Relaxed structures: Cs2SnI6

In Cs2SnI6, one Sn atom in 4 was replaced by Ga, In or Bi. All runs used one cell of 36 atoms, in which the atoms and the lattice relaxed.

Ga substituting for Sn in Cs2SnI6 (Fm-3m), 1 in 4, relaxed in PBEsol (GPAW):
{"group": "Pm-3m", "cell": {"a": 11.472}, "sites": [["Cs", "8g", 0.2496, 0.2496, 0.2496], ["Ga", "1a", 0, 0, 0], ["I", "6e", 0, 0, 0.2424], ["I", "6f", 0.2501, 0.5, 0.5], ["I", "12h", 0, 0.2491, 0.5], ["Sn", "3c", 0, 0.5, 0.5]]}

In substituting for Sn in Cs2SnI6 (Fm-3m), 1 in 4, relaxed in PBEsol (GPAW):
{"group": "Pm-3m", "cell": {"a": 11.539}, "sites": [["Cs", "8g", 0.2486, 0.2486, 0.2486], ["I", "6e", 0, 0, 0.252], ["I", "6f", 0.2484, 0.5, 0.5], ["I", "12h", 0, 0.2517, 0.5], ["In", "1a", 0, 0, 0], ["Sn", "3c", 0, 0.5, 0.5]]}

Bi substituting for Sn in Cs2SnI6 (Fm-3m), 1 in 4, relaxed in PBEsol (GPAW):
{"group": "Pm-3m", "cell": {"a": 11.567}, "sites": [["Bi", "1a", 0, 0, 0], ["Cs", "8g", 0.2497, 0.2497, 0.2497], ["I", "6e", 0, 0, 0.2639], ["I", "6f", 0.2486, 0.5, 0.5], ["I", "12h", 0, 0.2524, 0.5], ["Sn", "3c", 0, 0.5, 0.5]]}
